Relaxed structures: IrCo3Al4

In IrCo3Al4, every Ir atom was replaced by Ni, Ag or Pt. Each began in the structure of IrCo3Al4, and the atoms and the lattice relaxed within its symmetry.

IrCo3Al4 (P4/mmm), relaxed in r2SCAN (VASP):
{"group": "P4/mmm", "cell": {"a": 2.878, "c": 11.432}, "sites": [["Al", "2h", 0.5, 0.5, 0.1216], ["Al", "2h", 0.5, 0.5, 0.3638], ["Co", "1a", 0, 0, 0], ["Co", "2g", 0, 0, 0.2433], ["Ir", "1b", 0, 0, 0.5]]}

IrCo3Al4 (P4/mmm), relaxed in PBEsol (VASP):
{"group": "P4/mmm", "cell": {"a": 2.879, "c": 11.42}, "sites": [["Al", "2h", 0.5, 0.5, 0.1215], ["Al", "2h", 0.5, 0.5, 0.3636], ["Co", "1a", 0, 0, 0], ["Co", "2g", 0, 0, 0.2433], ["Ir", "1b", 0, 0, 0.5]]}

IrCo3Al4 (P4/mmm), relaxed in vdW-DF3-opt1 (Quantum ESPRESSO):
{"group": "P4/mmm", "cell": {"a": 2.881, "c": 11.421}, "sites": [["Al", "2h", 0.5, 0.5, 0.1213], ["Al", "2h", 0.5, 0.5, 0.3631], ["Co", "1a", 0, 0, 0], ["Co", "2g", 0, 0, 0.2431], ["Ir", "1b", 0, 0, 0.5]]}

IrCo3Al4 (P4/mmm), relaxed in WC (GPAW):
{"group": "P4/mmm", "cell": {"a": 2.888, "c": 11.451}, "sites": [["Al", "2h", 0.5, 0.5, 0.1215], ["Al", "2h", 0.5, 0.5, 0.3636], ["Co", "1a", 0, 0, 0], ["Co", "2g", 0, 0, 0.2433], ["Ir", "1b", 0, 0, 0.5]]}

IrCo3Al4 (P4/mmm), relaxed in r2SCAN+rVV10 (VASP):
{"group": "P4/mmm", "cell": {"a": 2.873, "c": 11.414}, "sites": [["Al", "2h", 0.5, 0.5, 0.1216], ["Al", "2h", 0.5, 0.5, 0.3637], ["Co", "1a", 0, 0, 0], ["Co", "2g", 0, 0, 0.2432], ["Ir", "1b", 0, 0, 0.5]]}

IrCo3Al4 (P4/mmm), relaxed in optB88-vdW (SIESTA):
{"group": "P4/mmm", "cell": {"a": 2.918, "c": 11.558}, "sites": [["Al", "2h", 0.5, 0.5, 0.1215], ["Al", "2h", 0.5, 0.5, 0.3636], ["Co", "1a", 0, 0, 0], ["Co", "2g", 0, 0, 0.2434], ["Ir", "1b", 0, 0, 0.5]]}

NiCo3Al4 (P4/mmm), relaxed in r2SCAN (VASP):
{"group": "P4/mmm", "cell": {"a": 2.819, "c": 11.44}, "sites": [["Al", "2h", 0.5, 0.5, 0.1242], ["Al", "2h", 0.5, 0.5, 0.3727], ["Co", "1a", 0, 0, 0], ["Co", "2g", 0, 0, 0.2486], ["Ni", "1b", 0, 0, 0.5]]}

NiCo3Al4 (P4/mmm), relaxed in PBEsol (VASP):
{"group": "P4/mmm", "cell": {"a": 2.81, "c": 11.529}, "sites": [["Al", "2h", 0.5, 0.5, 0.124], ["Al", "2h", 0.5, 0.5, 0.372], ["Co", "1a", 0, 0, 0], ["Co", "2g", 0, 0, 0.248], ["Ni", "1b", 0, 0, 0.5]]}

NiCo3Al4 (P4/mmm), relaxed in vdW-DF3-opt1 (Quantum ESPRESSO):
{"group": "P4/mmm", "cell": {"a": 2.805, "c": 11.58}, "sites": [["Al", "2h", 0.5, 0.5, 0.1238], ["Al", "2h", 0.5, 0.5, 0.3717], ["Co", "1a", 0, 0, 0], ["Co", "2g", 0, 0, 0.2475], ["Ni", "1b", 0, 0, 0.5]]}

NiCo3Al4 (P4/mmm), relaxed in WC (GPAW):
{"group": "P4/mmm", "cell": {"a": 2.832, "c": 11.461}, "sites": [["Al", "2h", 0.5, 0.5, 0.1244], ["Al", "2h", 0.5, 0.5, 0.3727], ["Co", "1a", 0, 0, 0], ["Co", "2g", 0, 0, 0.249], ["Ni", "1b", 0, 0, 0.5]]}

NiCo3Al4 (P4/mmm), relaxed in r2SCAN+rVV10 (VASP):
{"group": "P4/mmm", "cell": {"a": 2.813, "c": 11.426}, "sites": [["Al", "2h", 0.5, 0.5, 0.1242], ["Al", "2h", 0.5, 0.5, 0.3727], ["Co", "1a", 0, 0, 0], ["Co", "2g", 0, 0, 0.2485], ["Ni", "1b", 0, 0, 0.5]]}

NiCo3Al4 (P4/mmm), relaxed in optB88-vdW (SIESTA):
{"group": "P4/mmm", "cell": {"a": 2.85, "c": 11.654}, "sites": [["Al", "2h", 0.5, 0.5, 0.1242], ["Al", "2h", 0.5, 0.5, 0.3724], ["Co", "1a", 0, 0, 0], ["Co", "2g", 0, 0, 0.2486], ["Ni", "1b", 0, 0, 0.5]]}

AgCo3Al4 (P4/mmm), relaxed in PBEsol (VASP):
{"group": "P4/mmm", "cell": {"a": 2.817, "c": 12.522}, "sites": [["Ag", "1b", 0, 0, 0.5], ["Al", "2h", 0.5, 0.5, 0.1138], ["Al", "2h", 0.5, 0.5, 0.3405], ["Co", "1a", 0, 0, 0], ["Co", "2g", 0, 0, 0.2294]]}

AgCo3Al4 (P4/mmm), relaxed in vdW-DF3-opt1 (Quantum ESPRESSO):
{"group": "P4/mmm", "cell": {"a": 2.809, "c": 12.641}, "sites": [["Ag", "1b", 0, 0, 0.5], ["Al", "2h", 0.5, 0.5, 0.1131], ["Al", "2h", 0.5, 0.5, 0.3389], ["Co", "1a", 0, 0, 0], ["Co", "2g", 0, 0, 0.2283]]}

AgCo3Al4 (P4/mmm), relaxed in WC (GPAW):
{"group": "P4/mmm", "cell": {"a": 2.824, "c": 12.581}, "sites": [["Ag", "1b", 0, 0, 0.5], ["Al", "2h", 0.5, 0.5, 0.1137], ["Al", "2h", 0.5, 0.5, 0.3404], ["Co", "1a", 0, 0, 0], ["Co", "2g", 0, 0, 0.2295]]}

AgCo3Al4 (P4/mmm), relaxed in r2SCAN+rVV10 (VASP):
{"group": "P4/mmm", "cell": {"a": 2.807, "c": 12.576}, "sites": [["Ag", "1b", 0, 0, 0.5], ["Al", "2h", 0.5, 0.5, 0.1131], ["Al", "2h", 0.5, 0.5, 0.3394], ["Co", "1a", 0, 0, 0], ["Co", "2g", 0, 0, 0.2281]]}

AgCo3Al4 (P4/mmm), relaxed in optB88-vdW (SIESTA):
{"group": "P4/mmm", "cell": {"a": 2.858, "c": 12.694}, "sites": [["Ag", "1b", 0, 0, 0.5], ["Al", "2h", 0.5, 0.5, 0.1136], ["Al", "2h", 0.5, 0.5, 0.3397], ["Co", "1a", 0, 0, 0], ["Co", "2g", 0, 0, 0.2297]]}

PtCo3Al4 (P4/mmm), relaxed in r2SCAN (VASP):
{"group": "P4/mmm", "cell": {"a": 2.801, "c": 12.271}, "sites": [["Al", "2h", 0.5, 0.5, 0.1171], ["Al", "2h", 0.5, 0.5, 0.3528], ["Co", "1a", 0, 0, 0], ["Co", "2g", 0, 0, 0.2346], ["Pt", "1b", 0, 0, 0.5]]}

PtCo3Al4 (P4/mmm), relaxed in PBEsol (VASP):
{"group": "P4/mmm", "cell": {"a": 2.799, "c": 12.278}, "sites": [["Al", "2h", 0.5, 0.5, 0.1172], ["Al", "2h", 0.5, 0.5, 0.353], ["Co", "1a", 0, 0, 0], ["Co", "2g", 0, 0, 0.2352], ["Pt", "1b", 0, 0, 0.5]]}

PtCo3Al4 (P4/mmm), relaxed in vdW-DF3-opt1 (Quantum ESPRESSO):
{"group": "P4/mmm", "cell": {"a": 2.797, "c": 12.32}, "sites": [["Al", "2h", 0.5, 0.5, 0.117], ["Al", "2h", 0.5, 0.5, 0.3524], ["Co", "1a", 0, 0, 0], ["Co", "2g", 0, 0, 0.2347], ["Pt", "1b", 0, 0, 0.5]]}

PtCo3Al4 (P4/mmm), relaxed in WC (GPAW):
{"group": "P4/mmm", "cell": {"a": 2.807, "c": 12.328}, "sites": [["Al", "2h", 0.5, 0.5, 0.1172], ["Al", "2h", 0.5, 0.5, 0.353], ["Co", "1a", 0, 0, 0], ["Co", "2g", 0, 0, 0.2352], ["Pt", "1b", 0, 0, 0.5]]}

PtCo3Al4 (P4/mmm), relaxed in r2SCAN+rVV10 (VASP):
{"group": "P4/mmm", "cell": {"a": 2.796, "c": 12.252}, "sites": [["Al", "2h", 0.5, 0.5, 0.1171], ["Al", "2h", 0.5, 0.5, 0.3527], ["Co", "1a", 0, 0, 0], ["Co", "2g", 0, 0, 0.2345], ["Pt", "1b", 0, 0, 0.5]]}

PtCo3Al4 (P4/mmm), relaxed in optB88-vdW (SIESTA):
{"group": "P4/mmm", "cell": {"a": 2.839, "c": 12.422}, "sites": [["Al", "2h", 0.5, 0.5, 0.1173], ["Al", "2h", 0.5, 0.5, 0.353], ["Co", "1a", 0, 0, 0], ["Co", "2g", 0, 0, 0.2356], ["Pt", "1b", 0, 0, 0.5]]}
